Relaxed structures: GaAl3N4

One point defect at a time was put into GaAl3N4: Al vacancy; H interstitial. The perfect cell has 32 atoms. Its lattice was held, and the atoms relaxed.

GaAl3N4 (P-43m), relaxed in LDA (VASP):
{"group": "P-43m", "cell": {"a": 4.378}, "sites": [["Al", "3c", 0, 0.5, 0.5], ["Ga", "1a", 0, 0, 0], ["N", "4e", 0.255, 0.255, 0.745]]}

A neutral Al vacancy in GaAl3N4 (P-43m), 32-atom cell, spin-polarized, relaxed in LDA (VASP):
{"group": "I-42m", "cell": {"a": 8.756, "c": 8.756}, "sites": [["Al", "2b", 0, 0, 0.5], ["Al", "4c", 0, 0.5, 0], ["Al", "16j", 0.0034, 0.2507, 0.2507], ["Ga", "8i", 0.2495, 0.2495, 0.0027], ["N", "8i", 0.1224, 0.1224, 0.3734], ["N", "8i", 0.1363, 0.1363, 0.8589], ["N", "16j", 0.1216, 0.3775, 0.6271]]}

A neutral H interstitial in GaAl3N4 (P-43m), 32-atom cell, spin-polarized, relaxed in LDA (VASP):
{"group": "R3m", "cell": {"a": 12.383, "c": 7.583}, "sites": [["Al", "9b", 0.0887, 0.1774, 0.1718], ["Al", "9b", 0.1668, 0.0834, 0.8381], ["Al", "18c", 0.0006, 0.2504, 0.5055], ["Ga", "3a", 0, 0, 0.5236], ["Ga", "9b", 0.1668, 0.3335, 0.8393], ["H", "3a", 0, 0, 0.0815], ["N", "3a", 0, 0, 0.2226], ["N", "9b", 0.0818, 0.1636, 0.9241], ["N", "9b", 0.1668, 0.3336, 0.5838], ["N", "9b", 0.1706, 0.0853, 0.5893], ["N", "18c", 0.0027, 0.2527, 0.2584]]}
